Relaxed structures: WN

Shear strain was applied to WN between [0001] and [1-100]. The strain is the decrease of the right angle between them, in hundredths of a radian. Only the atoms relaxed in the strained cells.

WN (P-6m2), relaxed in rev-vdW-DF2 (Quantum ESPRESSO):
{"group": "P-6m2", "cell": {"a": 2.859, "c": 2.897}, "sites": [["N", "1b", 0, 0, 0.5], ["W", "1e", "2/3", "1/3", 0]]}

WN (P-6m2), relaxed in OFR2 (VASP):
{"group": "P-6m2", "cell": {"a": 2.854, "c": 2.892}, "sites": [["N", "1b", 0, 0, 0.5], ["W", "1e", "2/3", "1/3", 0]]}

WN (P-6m2), relaxed in rSCAN (VASP):
{"group": "P-6m2", "cell": {"a": 2.848, "c": 2.879}, "sites": [["N", "1b", 0, 0, 0.5], ["W", "1e", "2/3", "1/3", 0]]}

WN (P-6m2), relaxed in HSE03 (our DFT code):
{"group": "P-6m2", "cell": {"a": 2.841, "c": 2.876}, "sites": [["N", "1b", 0, 0, 0.5], ["W", "1e", "2/3", "1/3", 0]]}

WN (P-6m2), relaxed in optB88-vdW (SIESTA):
{"group": "P-6m2", "cell": {"a": 2.879, "c": 2.913}, "sites": [["N", "1b", 0, 0, 0.5], ["W", "1e", "2/3", "1/3", 0]]}

WN (P-6m2), +2.25% shear strain between [0001] and [1-100], relaxed in r2SCAN (our DFT code):
{"group": "Cm", "cell": {"a": 4.943, "b": 2.854, "c": 2.888, "beta": 91.29}, "sites": [["N", "2a", 0.1665, 0.5, 0.5], ["W", "2a", 0.0002, 0, 0]]}

WN (P-6m2), +2.25% shear strain between [0001] and [1-100], relaxed in PBEsol (VASP):
{"group": "Cm", "cell": {"a": 4.932, "b": 2.847, "c": 2.878, "beta": 91.29}, "sites": [["N", "2a", 0.1665, 0.5, 0.5], ["W", "2a", 0.0001, 0, 0]]}

WN (P-6m2), +2.25% shear strain between [0001] and [1-100], relaxed in OFR2 (VASP):
{"group": "Cm", "cell": {"a": 4.943, "b": 2.854, "c": 2.892, "beta": 91.29}, "sites": [["N", "2a", 0.1665, 0.5, 0.5], ["W", "2a", 0.0001, 0, 0]]}

WN (P-6m2), +2.25% shear strain between [0001] and [1-100], relaxed in HSE06 (our DFT code):
{"group": "Cm", "cell": {"a": 4.918, "b": 2.839, "c": 2.875, "beta": 91.29}, "sites": [["N", "2a", 0.1666, 0.5, 0.5], ["W", "2a", 0.0001, 0, 0]]}

WN (P-6m2), +2.25% shear strain between [0001] and [1-100], relaxed in HSE03 (our DFT code):
{"group": "Cm", "cell": {"a": 4.922, "b": 2.841, "c": 2.876, "beta": 91.29}, "sites": [["N", "2a", 0.1666, 0.5, 0.5], ["W", "2a", 0.0001, 0, 0]]}

WN (P-6m2), +2.25% shear strain between [0001] and [1-100], relaxed in optB88-vdW (SIESTA):
{"group": "Cm", "cell": {"a": 4.987, "b": 2.879, "c": 2.913, "beta": 91.29}, "sites": [["N", "2a", 0.1666, 0.5, 0.4999], ["W", "2a", 0.0001, 0, 0.0001]]}

WN (P-6m2), +4.5% shear strain between [0001] and [1-100], relaxed in r2SCAN (our DFT code):
{"group": "Cm", "cell": {"a": 4.944, "b": 2.854, "c": 2.889, "beta": 92.58}, "sites": [["N", "2a", 0.1661, 0.5, 0.5001], ["W", "2a", 0.0006, 0, 0.9999]]}

WN (P-6m2), +4.5% shear strain between [0001] and [1-100], relaxed in PBEsol (VASP):
{"group": "Cm", "cell": {"a": 4.933, "b": 2.847, "c": 2.879, "beta": 92.58}, "sites": [["N", "2a", 0.1661, 0.5, 0.5001], ["W", "2a", 0.0006, 0, 0.9999]]}

WN (P-6m2), +4.5% shear strain between [0001] and [1-100], relaxed in OFR2 (VASP):
{"group": "Cm", "cell": {"a": 4.944, "b": 2.854, "c": 2.893, "beta": 92.58}, "sites": [["N", "2a", 0.1661, 0.5, 0.5001], ["W", "2a", 0.0006, 0, 0.9999]]}

WN (P-6m2), +4.5% shear strain between [0001] and [1-100], relaxed in HSE06 (our DFT code):
{"group": "Cm", "cell": {"a": 4.919, "b": 2.839, "c": 2.875, "beta": 92.58}, "sites": [["N", "2a", 0.1663, 0.5, 0.5001], ["W", "2a", 0.0004, 0, 0.9999]]}

WN (P-6m2), +4.5% shear strain between [0001] and [1-100], relaxed in HSE03 (our DFT code):
{"group": "Cm", "cell": {"a": 4.923, "b": 2.841, "c": 2.876, "beta": 92.58}, "sites": [["N", "2a", 0.1663, 0.5, 0.5001], ["W", "2a", 0.0003, 0, 0.9999]]}

WN (P-6m2), +4.5% shear strain between [0001] and [1-100], relaxed in optB88-vdW (SIESTA):
{"group": "Cm", "cell": {"a": 4.988, "b": 2.879, "c": 2.914, "beta": 92.58}, "sites": [["N", "2a", 0.1661, 0.5, 0.5001], ["W", "2a", 0.0006, 0, 0.9999]]}

WN (P-6m2), +6.75% shear strain between [0001] and [1-100], relaxed in r2SCAN (our DFT code):
{"group": "Cm", "cell": {"a": 4.946, "b": 2.854, "c": 2.89, "beta": 93.87}, "sites": [["N", "2a", 0.1653, 0.5, 0.5007], ["W", "2a", 0.0014, 0, 0.9993]]}

WN (P-6m2), +6.75% shear strain between [0001] and [1-100], relaxed in PBEsol (VASP):
{"group": "Cm", "cell": {"a": 4.934, "b": 2.847, "c": 2.88, "beta": 93.87}, "sites": [["N", "2a", 0.1653, 0.5, 0.5007], ["W", "2a", 0.0014, 0, 0.9993]]}

WN (P-6m2), +6.75% shear strain between [0001] and [1-100], relaxed in rev-vdW-DF2 (Quantum ESPRESSO):
{"group": "Cm", "cell": {"a": 4.955, "b": 2.859, "c": 2.899, "beta": 93.87}, "sites": [["N", "2a", 0.1653, 0.5, 0.5007], ["W", "2a", 0.0014, 0, 0.9993]]}

WN (P-6m2), +6.75% shear strain between [0001] and [1-100], relaxed in OFR2 (VASP):
{"group": "Cm", "cell": {"a": 4.945, "b": 2.854, "c": 2.894, "beta": 93.87}, "sites": [["N", "2a", 0.1653, 0.5, 0.5007], ["W", "2a", 0.0014, 0, 0.9993]]}

WN (P-6m2), +6.75% shear strain between [0001] and [1-100], relaxed in rSCAN (VASP):
{"group": "Cm", "cell": {"a": 4.936, "b": 2.848, "c": 2.881, "beta": 93.87}, "sites": [["N", "2a", 0.1652, 0.5, 0.5006], ["W", "2a", 0.0014, 0, 0.9994]]}

WN (P-6m2), +6.75% shear strain between [0001] and [1-100], relaxed in HSE06 (our DFT code):
{"group": "Cm", "cell": {"a": 4.921, "b": 2.839, "c": 2.876, "beta": 93.87}, "sites": [["N", "2a", 0.1656, 0.5, 0.5005], ["W", "2a", 0.001, 0, 0.9995]]}

WN (P-6m2), +6.75% shear strain between [0001] and [1-100], relaxed in HSE03 (our DFT code):
{"group": "Cm", "cell": {"a": 4.924, "b": 2.841, "c": 2.877, "beta": 93.87}, "sites": [["N", "2a", 0.1656, 0.5, 0.5005], ["W", "2a", 0.001, 0, 0.9995]]}

WN (P-6m2), +6.75% shear strain between [0001] and [1-100], relaxed in optB88-vdW (SIESTA):
{"group": "Cm", "cell": {"a": 4.99, "b": 2.879, "c": 2.914, "beta": 93.87}, "sites": [["N", "2a", 0.1652, 0.5, 0.5008], ["W", "2a", 0.0014, 0, 0.9992]]}
